Computed properties of MnFePdPt (Pmm2)

This crystal was derived from MnFePdNi (Pmm2; itself made from NiFe by substitution) by replacing Ni by Pt.

How was it computed?
Structure relaxed by PBEsol in the program GPAW. Also run on that structure: r2SCAN (VASP). Relaxed separately: the machine-learned potential PET-OMat-S and RPBE (VASP).

Computing times, on virtual CPUs of a shared server
Method | k-points | One run
PBEsol (GPAW) | 14×10×7 | 4.5 min on 8 CPUs
RPBE (VASP) | 14×10×7 | not given
r2SCAN (VASP) | 14×10×7 | not given
PET-OMat-S | n/a | under 1 s on 1 CPU
One run is the wall time to compute the 4-atom cell from scratch, at fixed geometry with those k-points, plus any analysis of its bands, orbitals and charges, which differs between methods.

The density of states is a broadened average over interpolated bands, and can be 20% or more from the value at the Fermi level itself. The formation energy's elemental references include antiferromagnetic fcc Mn. The Fermi velocity is from interpolated bands, which at times puts it 10 to 20% too low. Bulk MnFePdPt was computed with parallel spins. At its relaxed geometry under PBEsol, one antiparallel start ends about 180 meV per magnetic atom lower, so the moment, gap and stability given are not the ground state's.

Where are the atoms?
The crystal is orthorhombic (Pmm2). Its primitive cell in extended XYZ format, in Å:
4
Lattice="2.7504 0 0 0 3.6626 0 0 0 5.485" pbc="T T T"
Mn 0 0 2.74
Fe 0 0 0.009
Pt 1.375 1.831 1.353
Pd 1.375 1.831 4.126

What is known of its stability?
At 0 K, PET-OMat-S finds no imaginary vibration in a supercell of 64 atoms.

What does the calculation predict?
Property | PBEsol | PET-OMat-S | r2SCAN | RPBE
Formation energy (eV/atom) | −0.097 | −0.199 | n/a | −0.236
Spin moment per atom (μB) | 1.82 | n/a | 1.98 | 1.95
Volume per atom (Å³) | 13.81 | 14.42 | n/a | 14.94
Bulk modulus (GPa) | n/a | 157 | n/a | n/a
Density of states at E_F (states/eV per atom) | 0.87 | n/a | 0.53 | 0.77
Mean Fermi velocity (10⁵ m/s) | 3.4 | n/a | 5.0 | 3.6

It has no band gap in PBEsol, and the states at the Fermi level are mainly Fe d and Mn d.